Relaxed structures: TaCo3

Films of TaCo3 with (100) faces were cut to different thicknesses. Each has the bulk's composition, and bare surfaces. The in-plane lattice was held at the bulk's, and all atoms relaxed.

The (100) surface of TaCo3 (I4/mmm), 3.6 Å film, spin-polarized, relaxed in PBEsol:
16
Lattice="14.3421 0 0 0 3.5989 0 0 0 14.7985" pbc="T T F"
Ta 5.547 1.799 6.314
Ta 8.795 1.799 6.314
Co 7.171 0 6.51
Co 0 0 6.733
Co 3.419 0 6.711
Co 10.923 0 6.711
Co 1.819 1.799 6.788
Co 12.523 1.799 6.788
Co 5.352 0 8.011
Co 8.991 0 8.011
Co 3.752 1.799 8.088
Co 7.171 1.799 8.066
Co 10.59 1.799 8.088
Co 0 1.799 8.289
Ta 1.624 0 8.484
Ta 12.718 0 8.484

The (100) surface of TaCo3 (I4/mmm), 3.6 Å film, spin-polarized, relaxed in r2SCAN (doubtful):
16
Lattice="14.3784 0 0 0 3.6115 0 0 0 14.7985" pbc="T T F"
Co 0 0 6.341
Co 1.876 1.806 6.467
Ta 5.54 1.806 6.451
Ta 8.838 1.806 6.451
Co 12.503 1.806 6.467
Co 3.559 0 6.593
Co 10.819 0 6.593
Co 7.189 0 6.85
Co 0 1.806 7.949
Co 3.63 1.806 8.206
Co 10.748 1.806 8.206
Ta 1.649 0 8.348
Co 5.314 0 8.331
Co 9.065 0 8.331
Ta 12.73 0 8.348
Co 7.189 1.806 8.457

The (100) surface of TaCo3 (I4/mmm), 5.4 Å film, spin-polarized, relaxed in PBEsol:
24
Lattice="14.3421 0 0 0 3.5989 0 0 0 16.5971" pbc="T T F"
Co 0 0 6.501
Co 1.806 1.799 6.493
Ta 5.447 1.799 6.486
Ta 8.895 1.799 6.486
Co 12.536 1.799 6.493
Co 3.59 0 6.615
Co 7.171 0 6.638
Co 10.752 0 6.615
Ta 1.739 0 8.299
Co 5.364 0 8.299
Co 8.978 0 8.299
Ta 12.603 0 8.299
Co 0 1.799 8.299
Co 3.655 1.799 8.299
Co 7.171 1.799 8.299
Co 10.687 1.799 8.299
Co 3.59 0 9.982
Co 7.171 0 9.959
Co 10.752 0 9.982
Co 0 0 10.096
Co 1.806 1.799 10.104
Ta 5.447 1.799 10.111
Ta 8.895 1.799 10.111
Co 12.536 1.799 10.104

The (100) surface of TaCo3 (I4/mmm), 5.4 Å film, spin-polarized, relaxed in r2SCAN (doubtful):
24
Lattice="14.3784 0 0 0 3.6115 0 0 0 16.5971" pbc="T T F"
Co 0 0 6.365
Co 1.782 1.806 6.408
Ta 5.553 1.806 6.42
Ta 8.826 1.806 6.42
Co 12.597 1.806 6.408
Co 3.585 0 6.569
Co 7.189 0 6.633
Co 10.793 0 6.569
Ta 1.69 0 8.299
Co 5.37 0 8.299
Co 9.008 0 8.299
Ta 12.688 0 8.299
Co 0 1.806 8.299
Co 3.659 1.806 8.299
Co 7.189 1.806 8.299
Co 10.72 1.806 8.299
Co 3.585 0 10.028
Co 7.189 0 9.964
Co 10.793 0 10.028
Co 0 0 10.233
Co 1.782 1.806 10.189
Ta 5.553 1.806 10.177
Ta 8.826 1.806 10.177
Co 12.597 1.806 10.189

The (100) surface of TaCo3 (I4/mmm), 7.2 Å film, spin-polarized, relaxed in PBEsol:
32
Lattice="14.3421 0 0 0 3.5989 0 0 0 18.3956" pbc="T T F"
Co 0 0 6.544
Co 1.739 1.799 6.527
Ta 5.368 1.799 6.49
Ta 8.974 1.799 6.49
Co 12.603 1.799 6.527
Co 3.5 0 6.585
Co 7.171 0 6.559
Co 10.842 0 6.585
Co 5.367 0 8.2
Co 8.975 0 8.2
Co 7.171 1.799 8.196
Co 3.589 1.799 8.288
Co 10.753 1.799 8.288
Ta 1.761 0 8.357
Ta 12.581 0 8.357
Co 0 1.799 8.359
Co 7.171 0 10.036
Ta 5.41 1.799 10.039
Ta 8.932 1.799 10.039
Co 3.582 0 10.108
Co 10.76 0 10.108
Co 0 0 10.199
Co 1.804 1.799 10.196
Co 12.538 1.799 10.196
Co 0 1.799 11.837
Co 3.671 1.799 11.81
Co 10.671 1.799 11.81
Ta 1.803 0 11.906
Co 5.432 0 11.869
Co 8.91 0 11.869
Ta 12.539 0 11.906
Co 7.171 1.799 11.852

The (100) surface of TaCo3 (I4/mmm), 7.2 Å film, spin-polarized, relaxed in r2SCAN (doubtful):
32
Lattice="14.3784 0 0 0 3.6115 0 0 0 18.3956" pbc="T T F"
Co 0 0 6.444
Co 1.795 1.806 6.43
Ta 5.539 1.806 6.394
Ta 8.839 1.806 6.394
Co 12.583 1.806 6.43
Co 3.552 0 6.511
Co 10.826 0 6.511
Co 7.189 0 6.604
Co 5.376 0 8.219
Co 9.003 0 8.219
Co 3.587 1.806 8.239
Co 7.189 1.806 8.246
Co 10.792 1.806 8.239
Ta 1.768 0 8.349
Ta 12.611 0 8.349
Co 0 1.806 8.318
Ta 5.422 1.806 10.047
Ta 8.957 1.806 10.047
Co 0 0 10.149
Co 7.189 0 10.078
Co 3.603 0 10.156
Co 10.776 0 10.156
Co 1.813 1.806 10.176
Co 12.565 1.806 10.176
Co 0 1.806 11.792
Co 3.637 1.806 11.885
Co 10.742 1.806 11.885
Ta 1.65 0 12.002
Co 5.394 0 11.966
Co 8.984 0 11.966
Ta 12.728 0 12.002
Co 7.189 1.806 11.951

The (100) surface of TaCo3 (I4/mmm), 9.0 Å film, spin-polarized, relaxed in PBEsol:
40
Lattice="14.3421 0 0 0 3.5989 0 0 0 20.1942" pbc="T T F"
Co 0 0 6.499
Co 1.792 1.799 6.496
Ta 5.415 1.799 6.515
Ta 8.927 1.799 6.515
Co 12.55 1.799 6.496
Co 3.56 0 6.573
Co 7.171 0 6.606
Co 10.782 0 6.573
Co 5.372 0 8.249
Co 8.97 0 8.249
Ta 1.78 0 8.31
Ta 12.562 0 8.31
Co 0 1.799 8.282
Co 3.612 1.799 8.281
Co 7.171 1.799 8.266
Co 10.73 1.799 8.281
Co 0 0 10.097
Co 3.596 0 10.097
Co 7.171 0 10.097
Co 10.746 0 10.097
Co 1.78 1.799 10.097
Ta 5.381 1.799 10.097
Ta 8.961 1.799 10.097
Co 12.562 1.799 10.097
Ta 1.78 0 11.885
Co 5.372 0 11.945
Co 8.97 0 11.945
Ta 12.562 0 11.885
Co 0 1.799 11.912
Co 3.612 1.799 11.913
Co 7.171 1.799 11.928
Co 10.73 1.799 11.913
Co 3.56 0 13.621
Co 7.171 0 13.588
Co 10.782 0 13.621
Co 0 0 13.695
Co 1.792 1.799 13.699
Ta 5.415 1.799 13.679
Ta 8.927 1.799 13.679
Co 12.55 1.799 13.699

The (100) surface of TaCo3 (I4/mmm), 9.0 Å film, spin-polarized, relaxed in r2SCAN (doubtful):
40
Lattice="14.3784 0 0 0 3.6115 0 0 0 20.1942" pbc="T T F"
Co 0 0 6.388
Co 1.828 1.806 6.387
Ta 5.562 1.806 6.409
Ta 8.816 1.806 6.409
Co 12.55 1.806 6.387
Co 3.59 0 6.481
Co 10.788 0 6.481
Co 7.189 0 6.628
Co 5.372 0 8.229
Co 9.007 0 8.229
Co 3.609 1.806 8.196
Co 10.77 1.806 8.196
Ta 1.771 0 8.299
Ta 12.607 0 8.299
Co 0 1.806 8.264
Co 7.189 1.806 8.279
Co 0 0 10.097
Co 3.588 0 10.097
Co 7.189 0 10.097
Co 10.79 0 10.097
Co 1.8 1.806 10.097
Ta 5.391 1.806 10.097
Ta 8.988 1.806 10.097
Co 12.578 1.806 10.097
Ta 1.771 0 11.895
Ta 12.607 0 11.895
Co 0 1.806 11.93
Co 7.189 1.806 11.915
Co 5.372 0 11.966
Co 9.007 0 11.966
Co 3.609 1.806 11.998
Co 10.77 1.806 11.998
Co 7.189 0 13.566
Co 3.59 0 13.714
Co 10.788 0 13.714
Co 0 0 13.806
Co 1.828 1.806 13.807
Ta 5.562 1.806 13.785
Ta 8.816 1.806 13.785
Co 12.55 1.806 13.807
